Relaxed structures from a DFT study of As on N's site in GaN (P63mc)

They can include metastable forms and reference structures, such as a clean host or a free molecule. Learned potentials proposed many of the starting structures, and made any amorphous part.

A periodic cell (AsGa36N35), relaxed in r2SCAN:
72
Lattice="9.5516 0 0 4.7758 8.2719 0 0 0 10.3689" pbc="T T T"
Ga 4.782 4.6 0.015
Ga 9.557 7.357 0.002
N 3.24 1.836 1.95
N 6.313 1.838 1.95
As 9.553 1.834 1.915
N 7.936 4.641 1.95
N 6.397 7.307 1.949
N 12.709 7.304 1.949
N 4.778 4.596 1.96
N 11.17 4.643 1.95
N 9.552 7.352 1.957
Ga 4.777 0.914 2.594
Ga 3.183 3.675 2.584
Ga 6.372 3.676 2.585
Ga 4.777 6.438 2.585
Ga 7.964 6.435 2.594
Ga 11.141 6.436 2.594
Ga 1.807 0.796 2.705
Ga 7.747 0.796 2.703
Ga 9.553 3.92 2.703
N 4.782 0.92 4.545
N 3.191 3.682 4.539
N 6.372 3.682 4.539
N 4.782 6.436 4.54
N 7.97 6.44 4.545
N 11.146 6.44 4.545
N 1.641 0.898 4.63
N 7.925 0.9 4.628
N 9.557 3.732 4.629
Ga 9.558 1.844 5.144
Ga 3.219 1.859 5.207
Ga 6.346 1.859 5.207
Ga 4.781 4.6 5.186
Ga 7.937 4.617 5.207
Ga 11.178 4.617 5.208
Ga 6.374 7.324 5.207
Ga 12.741 7.326 5.207
Ga 9.558 7.358 5.193
N 9.552 1.838 7.117
N 3.207 1.853 7.139
N 6.346 1.853 7.138
N 4.776 4.595 7.144
N 7.936 4.609 7.138
N 11.168 4.607 7.139
N 6.367 7.325 7.138
N 12.738 7.326 7.138
N 9.553 7.353 7.142
Ga 1.62 0.903 7.701
Ga 7.932 0.903 7.702
Ga 9.552 3.708 7.7
Ga 4.777 0.917 7.794
Ga 3.19 3.68 7.797
Ga 6.363 3.68 7.796
Ga 4.777 6.428 7.796
Ga 7.963 6.436 7.795
Ga 11.143 6.435 7.794
N 1.644 0.895 9.631
N 7.922 0.898 9.633
N 9.556 3.735 9.63
N 4.782 0.92 9.736
N 3.188 3.679 9.747
N 6.375 3.679 9.745
N 4.781 6.44 9.745
N 7.968 6.439 9.735
N 11.147 6.439 9.735
Ga 9.56 1.844 10.026
Ga 3.184 1.833 10.365
Ga 6.379 1.834 10.365
Ga 7.975 4.598 10.365
Ga 11.138 4.599 10.365
Ga 6.377 7.366 10.365
Ga 12.737 7.367 10.364

A periodic cell (AsGa36N35, charge +2), relaxed in r2SCAN:
72
Lattice="9.5516 0 0 4.7758 8.2719 0 0 0 10.3689" pbc="T T T"
Ga 4.779 4.597 0.015
Ga 9.558 7.357 0.007
As 9.562 1.841 1.874
N 3.187 1.832 1.957
N 6.351 1.842 1.956
N 4.759 4.581 1.965
N 7.919 4.646 1.955
N 11.146 4.603 1.954
N 6.392 7.287 1.955
N 12.728 7.324 1.956
N 9.556 7.355 1.965
Ga 4.759 0.899 2.618
Ga 3.177 3.674 2.615
Ga 6.357 3.695 2.611
Ga 4.785 6.409 2.61
Ga 7.963 6.433 2.616
Ga 11.119 6.422 2.616
Ga 1.79 0.728 2.749
Ga 9.496 3.936 2.744
Ga 7.689 0.75 2.779
N 4.787 0.923 4.55
N 11.151 6.444 4.549
N 1.631 0.894 4.641
N 7.931 0.901 4.641
N 3.186 3.68 4.552
N 6.37 3.685 4.551
N 9.55 3.725 4.64
N 4.784 6.431 4.551
N 7.974 6.444 4.557
Ga 3.219 1.863 5.223
Ga 6.34 1.877 5.234
Ga 9.568 1.851 5.192
Ga 4.777 4.597 5.207
Ga 7.929 4.623 5.231
Ga 11.18 4.616 5.223
Ga 6.374 7.314 5.234
Ga 12.753 7.309 5.236
Ga 9.56 7.359 5.215
N 9.556 1.84 7.15
N 3.209 1.85 7.147
N 11.167 4.61 7.147
N 6.348 1.853 7.156
N 4.774 4.593 7.156
N 7.932 4.611 7.151
N 6.367 7.32 7.154
N 12.74 7.327 7.158
N 9.555 7.354 7.157
Ga 1.631 0.89 7.704
Ga 7.931 0.901 7.71
Ga 9.547 3.724 7.702
Ga 4.776 0.915 7.805
Ga 3.188 3.679 7.803
Ga 6.36 3.685 7.808
Ga 4.78 6.421 7.81
Ga 7.963 6.435 7.808
Ga 11.14 6.434 7.806
N 1.653 0.888 9.641
N 9.556 3.746 9.637
N 7.929 0.902 9.658
N 7.973 6.441 9.749
N 4.787 0.922 9.754
N 3.186 3.677 9.755
N 6.376 3.681 9.759
N 4.783 6.438 9.76
N 11.151 6.443 9.754
Ga 9.582 1.858 9.962
Ga 3.185 1.836 10.352
Ga 6.382 1.842 10.351
Ga 7.972 4.604 10.367
Ga 11.142 4.598 10.353
Ga 6.38 7.358 10.367
Ga 12.745 7.362 10.355

A periodic cell (AsGa36N35, charge +4, atomic moments summing to 1.4 μB), relaxed in r2SCAN:
72
Lattice="9.5516 0 0 4.7758 8.2719 0 0 0 10.3689" pbc="T T T"
Ga 4.789 4.604 0.01
Ga 9.574 7.366 0.011
Ga 6.371 1.895 0.08
Ga 12.785 7.326 0.083
As 9.22 1.655 1.445
N 3.154 1.835 1.939
N 7.905 4.602 1.938
N 11.129 4.57 1.935
N 6.343 7.306 1.94
N 6.293 1.835 2.035
N 4.75 4.579 1.953
N 9.53 7.339 1.96
N 12.695 7.281 2.038
Ga 4.708 0.88 2.627
Ga 3.176 3.672 2.602
Ga 6.319 3.691 2.631
Ga 4.764 6.382 2.632
Ga 7.949 6.429 2.598
Ga 11.077 6.389 2.625
Ga 1.777 0.758 2.665
Ga 9.507 3.922 2.659
Ga 7.591 0.698 2.876
N 3.186 3.678 4.536
N 7.964 6.438 4.532
N 1.587 0.911 4.561
N 4.764 0.906 4.557
N 6.355 3.687 4.561
N 9.541 3.678 4.558
N 4.778 6.416 4.561
N 11.126 6.432 4.558
N 7.927 0.9 4.728
Ga 3.208 1.865 5.182
Ga 6.283 1.893 5.219
Ga 9.575 1.853 5.158
Ga 4.768 4.591 5.216
Ga 7.916 4.619 5.183
Ga 11.178 4.603 5.181
Ga 6.365 7.303 5.185
Ga 9.543 7.349 5.215
Ga 12.741 7.251 5.219
N 3.249 1.86 7.114
N 7.93 4.626 7.114
N 11.195 4.638 7.116
N 6.379 7.308 7.112
N 6.36 1.874 7.175
N 4.787 4.6 7.159
N 12.762 7.326 7.174
N 9.57 7.363 7.161
N 9.597 1.863 7.256
Ga 7.933 0.902 7.365
Ga 1.765 0.829 7.65
Ga 9.561 3.867 7.649
Ga 4.801 0.916 7.816
Ga 3.206 3.686 7.785
Ga 6.368 3.706 7.814
Ga 4.802 6.418 7.815
Ga 7.979 6.445 7.788
Ga 11.153 6.456 7.817
Ga 9.714 1.929 9.384
N 1.718 0.884 9.623
N 9.585 3.8 9.627
N 3.203 3.686 9.732
N 7.99 6.452 9.732
N 4.856 0.935 9.761
N 6.397 3.686 9.758
N 4.798 6.452 9.758
N 11.196 6.492 9.762
N 8.203 1.059 10.258
Ga 3.232 1.857 10.346
Ga 7.971 4.622 10.35
Ga 11.186 4.627 10.346
Ga 6.395 7.351 10.35

A periodic cell (AsGa36N35, charge +1, atomic moments summing to 0.8 μB), relaxed in r2SCAN:
72
Lattice="9.5516 0 0 4.7758 8.2719 0 0 0 10.3689" pbc="T T T"
Ga 4.781 4.598 0.007
N 3.209 1.834 1.945
N 6.343 1.844 1.945
As 9.564 1.842 1.881
N 7.927 4.646 1.944
N 11.156 4.622 1.945
N 6.396 7.293 1.944
N 12.726 7.317 1.945
N 4.767 4.586 1.956
N 9.559 7.356 1.956
Ga 4.771 0.907 2.599
Ga 3.18 3.677 2.595
Ga 6.364 3.692 2.593
Ga 4.785 6.418 2.593
Ga 7.969 6.435 2.598
Ga 11.134 6.429 2.599
Ga 1.804 0.747 2.726
Ga 7.713 0.764 2.745
Ga 9.519 3.939 2.722
N 4.789 0.923 4.539
N 3.19 3.681 4.538
N 6.373 3.685 4.539
N 4.785 6.434 4.54
N 7.974 6.444 4.544
N 11.152 6.445 4.54
N 1.638 0.897 4.628
N 7.935 0.904 4.627
N 9.556 3.73 4.628
Ga 3.223 1.862 5.209
Ga 6.346 1.87 5.214
Ga 9.568 1.851 5.167
Ga 4.78 4.598 5.192
Ga 7.935 4.622 5.214
Ga 11.181 4.62 5.209
Ga 6.376 7.318 5.216
Ga 12.751 7.318 5.216
Ga 9.561 7.359 5.198
N 9.558 1.841 7.13
N 3.211 1.852 7.136
N 6.351 1.855 7.14
N 4.777 4.595 7.144
N 7.937 4.611 7.139
N 11.17 4.611 7.137
N 6.37 7.324 7.14
N 12.742 7.329 7.141
N 9.557 7.356 7.144
Ga 1.63 0.898 7.697
Ga 7.935 0.904 7.699
Ga 9.553 3.72 7.697
Ga 4.78 0.919 7.792
Ga 3.191 3.68 7.791
Ga 6.364 3.684 7.795
Ga 4.781 6.426 7.796
Ga 7.966 6.437 7.794
Ga 11.145 6.437 7.793
N 1.65 0.892 9.631
N 7.93 0.901 9.639
N 9.558 3.741 9.63
N 4.788 0.922 9.739
N 3.187 3.679 9.743
N 6.377 3.682 9.745
N 4.785 6.439 9.746
N 7.974 6.442 9.735
N 11.152 6.443 9.739
Ga 9.572 1.852 9.976
Ga 3.187 1.835 10.345
Ga 6.384 1.839 10.344
Ga 11.142 4.601 10.349
Ga 12.743 7.365 10.347
Ga 7.974 4.603 10.356
Ga 6.381 7.361 10.356
Ga 9.56 7.358 10.367

A periodic cell (AsGa36N35, charge +3, atomic moments summing to 0.7 μB), relaxed in r2SCAN:
72
Lattice="9.5516 0 0 4.7758 8.2719 0 0 0 10.3689" pbc="T T T"
Ga 4.789 4.604 0.011
Ga 9.58 7.37 0.013
Ga 6.395 1.897 0.095
Ga 12.797 7.346 0.097
As 9.283 1.689 1.545
N 3.146 1.819 1.943
N 7.879 4.638 1.942
N 11.111 4.572 1.941
N 6.364 7.257 1.942
N 6.276 1.834 2.044
N 4.732 4.567 1.952
N 9.534 7.341 1.96
N 12.686 7.27 2.045
Ga 1.704 0.743 2.612
Ga 4.695 0.881 2.626
Ga 3.153 3.659 2.593
Ga 6.317 3.695 2.621
Ga 9.461 3.855 2.605
Ga 4.765 6.378 2.621
Ga 7.952 6.427 2.602
Ga 11.072 6.378 2.624
Ga 7.595 0.703 2.855
N 1.584 0.904 4.545
N 3.181 3.674 4.532
N 9.536 3.676 4.544
N 7.971 6.44 4.541
N 4.763 0.905 4.56
N 6.352 3.688 4.558
N 4.778 6.414 4.558
N 11.126 6.431 4.559
N 7.924 0.898 4.721
Ga 9.576 1.853 5.145
Ga 3.196 1.855 5.167
Ga 6.287 1.891 5.211
Ga 4.764 4.588 5.21
Ga 7.923 4.617 5.173
Ga 11.164 4.598 5.166
Ga 6.368 7.309 5.174
Ga 9.547 7.35 5.217
Ga 12.74 7.255 5.211
N 3.249 1.858 7.106
N 7.932 4.627 7.106
N 11.197 4.641 7.105
N 6.38 7.312 7.106
N 6.366 1.874 7.172
N 4.788 4.6 7.157
N 12.766 7.332 7.17
N 9.576 7.366 7.163
N 9.602 1.867 7.259
Ga 7.946 0.91 7.377
Ga 1.758 0.836 7.656
Ga 9.565 3.863 7.654
Ga 4.804 0.921 7.817
Ga 3.202 3.686 7.781
Ga 6.374 3.708 7.814
Ga 4.806 6.421 7.815
Ga 7.981 6.446 7.784
Ga 11.159 6.456 7.818
Ga 9.722 1.942 9.453
N 1.729 0.883 9.616
N 9.589 3.821 9.613
N 3.201 3.686 9.73
N 7.997 6.457 9.723
N 4.869 0.943 9.761
N 6.4 3.69 9.757
N 4.801 6.454 9.758
N 11.208 6.502 9.762
N 8.218 1.069 10.301
Ga 3.238 1.854 10.356
Ga 7.975 4.629 10.364
Ga 11.185 4.636 10.357
Ga 6.401 7.35 10.364

A periodic cell (AsGa70N69), relaxed in r2SCAN:
140
Lattice="9.5516 5.5146 -5.1844 3.1839 11.0292 5.1844 11.1435 -2.7573 5.1844" pbc="T T T"
As 9.549 7.35 -3.254
N 7.9 4.516 -3.233
N 11.193 4.524 -3.232
Ga 6.324 3.617 -2.585
Ga 9.549 3.688 -2.591
Ga 7.717 6.295 -2.488
Ga 11.381 6.299 -2.485
N 1.642 0.893 -0.736
N 6.353 3.662 -0.632
N 9.547 3.683 -0.638
N 12.741 3.669 -0.647
N 15.915 3.671 -0.646
N 7.91 6.404 -0.563
N 11.194 6.404 -0.561
N 14.348 6.43 -0.631
N 9.552 9.248 -0.561
N 12.733 9.188 -0.628
N 11.151 11.966 -0.631
Ga 3.184 1.827 0.004
Ga 6.369 1.827 0.008
Ga 9.546 1.84 -0.022
Ga 12.746 1.837 -0.017
Ga 4.766 4.589 0.013
Ga 7.948 4.565 0.035
Ga 11.149 4.564 0.03
Ga 14.326 4.59 0
Ga 17.512 4.584 -0.005
Ga 6.336 7.356 0.035
Ga 9.552 7.353 -0.04
Ga 12.767 7.359 0.034
Ga 15.938 7.351 0.009
Ga 7.936 10.129 0.03
Ga 11.165 10.134 0.034
Ga 14.328 10.11 0.003
Ga 12.743 12.883 0.009
N 9.547 1.849 1.923
N 12.752 1.85 1.928
N 14.286 4.6 1.948
N 9.551 7.353 1.927
N 17.494 10.132 1.943
N 9.534 12.83 1.948
N 15.93 12.841 1.943
N 4.789 -0.926 1.952
N 3.281 1.83 1.959
N 6.41 1.84 1.957
N 15.904 1.83 1.958
N 4.773 4.594 1.963
N 7.953 4.588 1.975
N 11.128 4.583 1.97
N 17.412 4.584 1.951
N 1.633 4.683 1.959
N 6.358 7.351 1.975
N 12.743 7.358 1.975
N 15.926 7.352 1.959
N 19.066 7.432 1.952
N 7.941 10.103 1.97
N 11.151 10.114 1.975
N 14.325 10.109 1.954
N 12.737 12.873 1.958
Ga 11.149 0.956 2.517
Ga 4.848 0.911 2.6
Ga 7.986 0.914 2.591
Ga 14.316 0.913 2.595
Ga 3.177 3.673 2.603
Ga 6.363 3.674 2.603
Ga 9.54 3.671 2.603
Ga 12.717 3.676 2.6
Ga 15.846 3.668 2.599
Ga 4.771 6.431 2.603
Ga 7.964 6.436 2.581
Ga 11.137 6.433 2.576
Ga 14.332 6.432 2.59
Ga 17.52 6.426 2.593
Ga 6.357 9.184 2.603
Ga 9.547 9.187 2.576
Ga 12.739 9.194 2.6
Ga 15.919 9.193 2.585
Ga 19.078 9.247 2.587
Ga 7.949 11.933 2.6
Ga 14.329 11.947 2.585
Ga 11.144 11.954 2.59
Ga 17.518 11.953 2.582
Ga 15.955 14.656 2.587
Ga 20.697 6.707 2.699
N 9.503 -1.868 4.443
N 11.148 0.974 4.447
N 7.976 0.911 4.549
N 9.549 3.678 4.55
N 12.733 3.681 4.55
N 7.964 6.435 4.535
N 11.14 6.432 4.529
N 14.331 6.429 4.535
N 17.516 6.425 4.546
N 3.186 9.207 4.549
N 6.369 9.185 4.55
N 9.549 9.187 4.529
N 12.736 9.19 4.547
N 15.923 9.191 4.538
N 19.101 9.197 4.537
N 7.964 11.942 4.55
N 14.331 11.95 4.538
N 20.689 11.946 4.539
N 11.142 11.952 4.535
N 17.517 11.951 4.53
N 14.316 0.911 4.553
N 6.367 3.673 4.552
N 15.901 3.669 4.553
N 4.773 6.433 4.552
Ga 11.142 -0.919 4.851
Ga 9.566 1.84 5.183
Ga 12.727 1.843 5.188
Ga 7.958 4.601 5.178
Ga 11.14 4.601 5.181
Ga 14.319 4.601 5.193
Ga 6.372 7.347 5.178
Ga 12.734 7.343 5.158
Ga 15.919 7.346 5.163
Ga 9.554 7.354 5.171
Ga 4.785 10.12 5.183
Ga 7.963 10.103 5.181
Ga 11.134 10.113 5.158
Ga 14.328 10.109 5.169
Ga 17.516 10.12 5.168
Ga 20.69 10.111 5.184
Ga 19.101 12.866 5.186
Ga 22.277 12.873 5.18
N 11.144 4.611 7.137
N 14.35 4.631 7.142
N 12.737 7.337 7.104
N 15.927 7.344 7.108
N 9.556 7.355 7.125
N 11.13 10.119 7.104
N 14.331 10.112 7.126
N 17.529 10.12 7.112
Ga 12.707 9.175 7.696
Ga 15.954 9.178 7.702
Ga 12.764 3.743 7.785
Ga 11.144 6.445 7.772
Ga 14.336 6.46 7.775
Ga 9.561 9.187 7.772

A periodic cell (AsGa70N69, charge +2), relaxed in r2SCAN:
140
Lattice="9.5516 5.5146 -5.1844 3.1839 11.0292 5.1844 11.1435 -2.7573 5.1844" pbc="T T T"
As 9.553 7.352 -3.288
N 11.192 4.508 -3.24
N 7.934 4.559 -3.239
Ga 6.323 3.627 -2.583
Ga 9.559 3.666 -2.588
Ga 11.375 6.251 -2.47
Ga 7.671 6.284 -2.441
N 1.647 0.886 -0.747
N 12.741 3.67 -0.65
N 6.358 3.668 -0.639
N 9.548 3.68 -0.642
N 15.917 3.673 -0.645
N 7.911 6.407 -0.562
N 11.183 6.402 -0.566
N 14.338 6.431 -0.64
N 9.543 9.239 -0.571
N 12.728 9.187 -0.635
N 11.147 11.958 -0.642
Ga 3.187 1.826 -0.018
Ga 6.37 1.825 0.003
Ga 9.546 1.834 -0.022
Ga 12.746 1.837 -0.02
Ga 4.766 4.59 0.007
Ga 7.955 4.553 0.043
Ga 11.15 4.558 0.037
Ga 14.326 4.593 -0.005
Ga 17.511 4.59 -0.02
Ga 6.328 7.37 0.043
Ga 9.558 7.352 -0.017
Ga 12.766 7.363 0.033
Ga 15.928 7.355 0.004
Ga 7.928 10.133 0.036
Ga 11.167 10.131 0.032
Ga 14.327 10.11 0.002
Ga 12.743 12.874 0.002
N 4.785 -0.928 1.948
N 3.233 1.829 1.946
N 6.387 1.842 1.95
N 9.536 1.851 1.921
N 12.754 1.852 1.925
N 1.596 4.634 1.947
N 14.297 4.604 1.943
N 17.445 4.593 1.945
N 9.546 7.353 1.932
N 19.045 7.44 1.943
N 17.486 10.133 1.939
N 9.547 12.848 1.942
N 15.927 12.836 1.94
N 15.914 1.836 1.953
N 4.76 4.59 1.955
N 7.945 4.589 1.972
N 11.128 4.584 1.97
N 6.353 7.35 1.973
N 12.734 7.357 1.968
N 15.912 7.355 1.953
N 7.942 10.11 1.968
N 11.143 10.113 1.967
N 14.316 10.108 1.951
N 12.732 12.867 1.952
Ga 11.142 0.964 2.503
Ga 4.83 0.903 2.595
Ga 7.972 0.916 2.584
Ga 14.314 0.913 2.586
Ga 3.171 3.668 2.604
Ga 6.353 3.672 2.602
Ga 9.536 3.673 2.603
Ga 12.718 3.676 2.597
Ga 15.84 3.667 2.601
Ga 4.765 6.427 2.603
Ga 7.957 6.436 2.586
Ga 11.135 6.432 2.581
Ga 14.322 6.437 2.59
Ga 17.497 6.446 2.595
Ga 6.356 9.186 2.605
Ga 9.545 9.188 2.583
Ga 12.733 9.193 2.598
Ga 15.91 9.198 2.582
Ga 19.065 9.262 2.584
Ga 7.953 11.942 2.597
Ga 11.144 11.949 2.591
Ga 14.329 11.944 2.583
Ga 17.514 11.952 2.58
Ga 15.961 14.643 2.585
Ga 20.639 6.735 2.716
N 11.143 0.983 4.439
N 9.511 -1.861 4.454
N 7.968 0.914 4.544
N 14.317 0.913 4.544
N 6.362 3.673 4.547
N 9.543 3.682 4.546
N 12.732 3.683 4.546
N 15.905 3.672 4.547
N 4.771 6.431 4.548
N 7.962 6.435 4.533
N 11.137 6.434 4.53
N 14.325 6.43 4.534
N 17.512 6.429 4.542
N 3.185 9.201 4.543
N 6.369 9.183 4.546
N 9.548 9.187 4.53
N 12.734 9.19 4.545
N 15.922 9.192 4.537
N 19.103 9.197 4.534
N 7.965 11.944 4.543
N 11.14 11.949 4.532
N 14.33 11.95 4.537
N 20.694 11.949 4.539
N 17.519 11.952 4.529
Ga 11.164 -0.908 4.801
Ga 9.555 1.848 5.17
Ga 12.727 1.845 5.163
Ga 7.951 4.603 5.176
Ga 11.134 4.604 5.176
Ga 14.316 4.604 5.185
Ga 6.372 7.344 5.178
Ga 12.73 7.345 5.158
Ga 15.91 7.35 5.161
Ga 9.551 7.354 5.174
Ga 4.789 10.11 5.172
Ga 7.963 10.101 5.178
Ga 11.133 10.111 5.159
Ga 14.326 10.11 5.165
Ga 17.515 10.12 5.163
Ga 20.693 10.111 5.177
Ga 19.102 12.867 5.179
Ga 22.285 12.872 5.162
N 11.137 4.609 7.133
N 14.334 4.608 7.135
N 12.735 7.338 7.109
N 15.921 7.332 7.104
N 9.552 7.354 7.127
N 11.129 10.118 7.108
N 14.332 10.113 7.128
N 17.532 10.119 7.107
Ga 12.708 9.179 7.689
Ga 15.956 9.17 7.688
Ga 12.741 3.731 7.779
Ga 11.14 6.448 7.769
Ga 14.327 6.448 7.769
Ga 9.559 9.186 7.769

A periodic cell (AsGa70N69, charge +1, atomic moments summing to 0.8 μB), relaxed in r2SCAN:
140
Lattice="9.5516 5.5146 -5.1844 3.1839 11.0292 5.1844 11.1435 -2.7573 5.1844" pbc="T T T"
As 9.558 7.353 -3.278
N 7.927 4.549 -3.236
N 11.195 4.511 -3.237
Ga 6.327 3.626 -2.585
Ga 9.559 3.671 -2.587
Ga 11.383 6.259 -2.472
Ga 7.682 6.284 -2.448
N 1.646 0.889 -0.743
N 6.358 3.668 -0.636
N 9.55 3.681 -0.639
N 12.743 3.671 -0.649
N 15.919 3.674 -0.645
N 7.915 6.409 -0.56
N 11.188 6.403 -0.564
N 14.343 6.432 -0.636
N 9.547 9.243 -0.565
N 12.73 9.189 -0.632
N 11.149 11.961 -0.638
Ga 3.186 1.827 -0.013
Ga 6.37 1.828 0.005
Ga 9.546 1.836 -0.021
Ga 12.747 1.837 -0.018
Ga 4.766 4.591 0.009
Ga 7.954 4.558 0.041
Ga 11.151 4.559 0.036
Ga 14.328 4.593 -0.003
Ga 17.512 4.59 -0.017
Ga 6.331 7.368 0.041
Ga 9.559 7.354 -0.022
Ga 12.767 7.362 0.034
Ga 15.931 7.355 0.006
Ga 7.93 10.135 0.035
Ga 11.166 10.133 0.034
Ga 14.328 10.111 0.003
Ga 12.744 12.877 0.005
N 4.788 -0.926 1.95
N 9.541 1.852 1.923
N 12.755 1.853 1.926
N 14.297 4.604 1.946
N 17.441 4.593 1.948
N 9.55 7.354 1.932
N 19.051 7.44 1.946
N 17.49 10.134 1.941
N 9.545 12.844 1.945
N 15.93 12.838 1.941
N 3.246 1.828 1.951
N 6.395 1.842 1.953
N 15.913 1.836 1.955
N 1.607 4.649 1.952
N 4.765 4.592 1.959
N 7.95 4.59 1.974
N 11.131 4.585 1.971
N 6.356 7.351 1.975
N 12.739 7.358 1.971
N 15.918 7.355 1.956
N 7.944 10.109 1.97
N 11.147 10.114 1.971
N 14.321 10.109 1.953
N 12.736 12.869 1.954
Ga 11.147 0.963 2.508
Ga 4.836 0.907 2.597
Ga 7.978 0.917 2.586
Ga 14.318 0.915 2.589
Ga 3.174 3.671 2.604
Ga 6.358 3.674 2.603
Ga 9.54 3.673 2.603
Ga 12.721 3.678 2.598
Ga 15.847 3.67 2.6
Ga 4.768 6.429 2.603
Ga 7.962 6.437 2.585
Ga 11.138 6.433 2.58
Ga 14.327 6.437 2.59
Ga 17.506 6.444 2.596
Ga 6.359 9.187 2.604
Ga 9.547 9.189 2.581
Ga 12.737 9.194 2.599
Ga 15.915 9.198 2.584
Ga 19.071 9.259 2.586
Ga 7.954 11.941 2.598
Ga 14.331 11.945 2.584
Ga 11.146 11.951 2.591
Ga 17.518 11.953 2.581
Ga 15.963 14.647 2.586
Ga 20.655 6.733 2.714
N 11.145 0.981 4.442
N 9.51 -1.862 4.45
N 7.971 0.915 4.546
N 14.318 0.913 4.548
N 6.365 3.674 4.55
N 9.546 3.682 4.548
N 12.734 3.684 4.548
N 15.906 3.673 4.549
N 4.774 6.433 4.55
N 7.964 6.436 4.534
N 11.139 6.434 4.53
N 14.328 6.431 4.534
N 17.514 6.43 4.545
N 3.187 9.203 4.546
N 6.371 9.185 4.547
N 9.549 9.188 4.531
N 12.735 9.191 4.546
N 15.923 9.193 4.538
N 19.103 9.199 4.536
N 7.966 11.945 4.546
N 20.694 11.949 4.54
N 11.141 11.951 4.534
N 14.332 11.951 4.538
N 17.52 11.953 4.53
Ga 11.157 -0.911 4.812
Ga 9.559 1.847 5.174
Ga 12.727 1.846 5.171
Ga 7.955 4.604 5.177
Ga 11.137 4.604 5.178
Ga 14.318 4.604 5.188
Ga 6.373 7.346 5.178
Ga 12.731 7.345 5.158
Ga 9.553 7.355 5.174
Ga 15.913 7.35 5.162
Ga 4.788 10.113 5.174
Ga 7.964 10.104 5.179
Ga 11.134 10.113 5.159
Ga 14.327 10.111 5.166
Ga 17.516 10.122 5.165
Ga 20.693 10.113 5.18
Ga 19.103 12.868 5.181
Ga 22.283 12.873 5.166
N 11.141 4.611 7.134
N 14.34 4.616 7.138
N 12.737 7.339 7.107
N 15.924 7.337 7.106
N 9.555 7.356 7.127
N 11.131 10.12 7.107
N 14.334 10.115 7.128
N 17.533 10.121 7.109
Ga 12.71 9.178 7.69
Ga 15.957 9.173 7.692
Ga 12.751 3.735 7.781
Ga 11.144 6.447 7.769
Ga 14.332 6.453 7.771
Ga 9.562 9.188 7.77

A periodic cell (AsGa36N35, charge +3, net moment 1 μB), relaxed in HSE06:
72
Lattice="9.5516 0 0 4.7758 8.2719 0 0 0 10.3689" pbc="T T T"
Ga 4.792 4.604 0.011
Ga 9.583 7.372 0.011
Ga 6.399 1.897 0.1
Ga 12.799 7.346 0.105
As 9.26 1.688 1.541
N 3.133 1.818 1.942
N 7.884 4.638 1.939
N 11.108 4.562 1.937
N 6.361 7.268 1.941
N 4.739 4.566 1.956
N 9.538 7.345 1.963
N 6.293 1.828 2.051
N 12.683 7.264 2.05
Ga 1.701 0.744 2.619
Ga 4.69 0.89 2.619
Ga 3.154 3.66 2.594
Ga 6.327 3.696 2.623
Ga 9.465 3.861 2.601
Ga 4.769 6.379 2.623
Ga 7.949 6.429 2.596
Ga 11.075 6.364 2.616
Ga 7.57 0.67 2.877
N 1.585 0.904 4.546
N 3.182 3.674 4.535
N 9.535 3.676 4.536
N 7.969 6.441 4.539
N 4.763 0.907 4.556
N 6.353 3.688 4.559
N 4.78 6.412 4.56
N 11.125 6.428 4.555
N 7.92 0.892 4.728
Ga 9.576 1.854 5.126
Ga 3.195 1.855 5.173
Ga 6.281 1.894 5.212
Ga 4.765 4.588 5.212
Ga 7.925 4.618 5.176
Ga 11.163 4.596 5.169
Ga 12.739 7.243 5.214
Ga 6.368 7.309 5.181
Ga 9.545 7.349 5.216
N 3.25 1.858 7.11
N 7.932 4.63 7.108
N 11.198 4.642 7.105
N 6.382 7.313 7.113
N 6.368 1.873 7.169
N 4.788 4.6 7.159
N 12.766 7.333 7.169
N 9.577 7.367 7.162
Ga 7.951 0.912 7.343
N 9.598 1.867 7.257
Ga 1.756 0.839 7.658
Ga 9.565 3.865 7.651
Ga 4.807 0.921 7.816
Ga 3.203 3.687 7.782
Ga 6.375 3.707 7.812
Ga 4.806 6.422 7.814
Ga 7.984 6.449 7.786
Ga 11.16 6.459 7.815
Ga 9.711 1.942 9.442
N 1.718 0.895 9.619
N 9.592 3.816 9.605
N 3.205 3.689 9.732
N 7.997 6.46 9.726
N 4.871 0.948 9.764
N 6.402 3.686 9.759
N 4.8 6.456 9.76
N 11.212 6.503 9.762
N 8.24 1.079 10.336
Ga 3.236 1.858 10.351
Ga 7.977 4.629 10.357
Ga 11.186 4.633 10.351
Ga 6.4 7.355 10.359
